Relaxed structures: Hf5N4

Biaxial strain was applied to Hf5N4 in the (110) plane. Positive strain is tensile. The atoms and the rest of the lattice relaxed, so that the only stress is the imposed one.

Hf5N4 (I4/m), relaxed in r2SCAN (VASP):
{"group": "I4/m", "cell": {"a": 7.093, "c": 4.559}, "sites": [["Hf", "2a", 0, 0, 0], ["Hf", "8h", 0.1043, 0.6953, 0.5], ["N", "8h", 0.0992, 0.6969, 0]]}

Hf5N4 (I4/m), relaxed in PBEsol (VASP):
{"group": "I4/m", "cell": {"a": 7.075, "c": 4.516}, "sites": [["Hf", "2a", 0, 0, 0], ["Hf", "8h", 0.1054, 0.6933, 0.5], ["N", "8h", 0.0996, 0.6978, 0]]}

Hf5N4 (I4/m), -1.2% biaxial strain in the (110) plane, relaxed in r2SCAN (VASP):
{"group": "C2/m", "cell": {"a": 9.912, "b": 4.503, "c": 7.08, "beta": 134.39}, "sites": [["Hf", "2a", 0, 0, 0], ["Hf", "4i", 0.1046, 0.5, 0.4099], ["Hf", "4i", 0.1959, 0, 0.7998], ["N", "4i", 0.0991, 0, 0.4025], ["N", "4i", 0.1974, 0.5, 0.7968]]}

Hf5N4 (I4/m), -1.2% biaxial strain in the (110) plane, relaxed in PBEsol (VASP):
{"group": "C2/m", "cell": {"a": 9.885, "b": 4.462, "c": 7.053, "beta": 134.32}, "sites": [["Hf", "2a", 0, 0, 0], ["Hf", "4i", 0.1055, 0.5, 0.4126], ["Hf", "4i", 0.1938, 0, 0.7987], ["N", "4i", 0.0993, 0, 0.4017], ["N", "4i", 0.1982, 0.5, 0.7981]]}

Hf5N4 (I4/m), -2.4% biaxial strain in the (110) plane, relaxed in r2SCAN (VASP):
{"group": "C2/m", "cell": {"a": 9.791, "b": 4.448, "c": 7.066, "beta": 133.68}, "sites": [["Hf", "2a", 0, 0, 0], ["Hf", "4i", 0.1048, 0.5, 0.4107], ["Hf", "4i", 0.1963, 0, 0.8], ["N", "4i", 0.099, 0, 0.4028], ["N", "4i", 0.1979, 0.5, 0.7976]]}

Hf5N4 (I4/m), -2.4% biaxial strain in the (110) plane, relaxed in PBEsol (VASP):
{"group": "C2/m", "cell": {"a": 9.765, "b": 4.408, "c": 7.033, "beta": 133.6}, "sites": [["Hf", "2a", 0, 0, 0], ["Hf", "4i", 0.1056, 0.5, 0.4131], ["Hf", "4i", 0.1944, 0, 0.7989], ["N", "4i", 0.0992, 0, 0.4017], ["N", "4i", 0.1986, 0.5, 0.7988]]}

Hf5N4 (I4/m), -3.6% biaxial strain in the (110) plane, relaxed in r2SCAN (VASP):
{"group": "C2/m", "cell": {"a": 9.671, "b": 4.394, "c": 7.05, "beta": 132.89}, "sites": [["Hf", "2a", 0, 0, 0], ["Hf", "4i", 0.1048, 0.5, 0.4111], ["Hf", "4i", 0.1967, 0, 0.8005], ["N", "4i", 0.0992, 0, 0.4033], ["N", "4i", 0.1982, 0.5, 0.7978]]}

Hf5N4 (I4/m), -3.6% biaxial strain in the (110) plane, relaxed in PBEsol (VASP):
{"group": "C2/m", "cell": {"a": 9.645, "b": 4.354, "c": 7.01, "beta": 132.81}, "sites": [["Hf", "2a", 0, 0, 0], ["Hf", "4i", 0.1055, 0.5, 0.4131], ["Hf", "4i", 0.1952, 0, 0.7994], ["N", "4i", 0.0991, 0, 0.4018], ["N", "4i", 0.1988, 0.5, 0.7991]]}

Hf5N4 (I4/m), -3.6% biaxial strain in the (110) plane, other dimensions held, relaxed in r2SCAN (VASP):
{"group": "C2/m", "cell": {"a": 9.671, "b": 4.394, "c": 6.967, "beta": 133.95}, "sites": [["Hf", "2a", 0, 0, 0], ["Hf", "4i", 0.1027, 0.5, 0.8009], ["Hf", "4i", 0.1954, 0, 0.5914], ["N", "4i", 0.0995, 0, 0.7975], ["N", "4i", 0.1964, 0.5, 0.5979]]}

Hf5N4 (I4/m), -3.6% biaxial strain in the (110) plane, other dimensions held, relaxed in PBEsol (VASP):
{"group": "C2/m", "cell": {"a": 9.645, "b": 4.354, "c": 6.949, "beta": 133.95}, "sites": [["Hf", "2a", 0, 0, 0], ["Hf", "4i", 0.1033, 0.5, 0.8], ["Hf", "4i", 0.1938, 0, 0.5891], ["N", "4i", 0.1001, 0, 0.7987], ["N", "4i", 0.1974, 0.5, 0.5988]]}
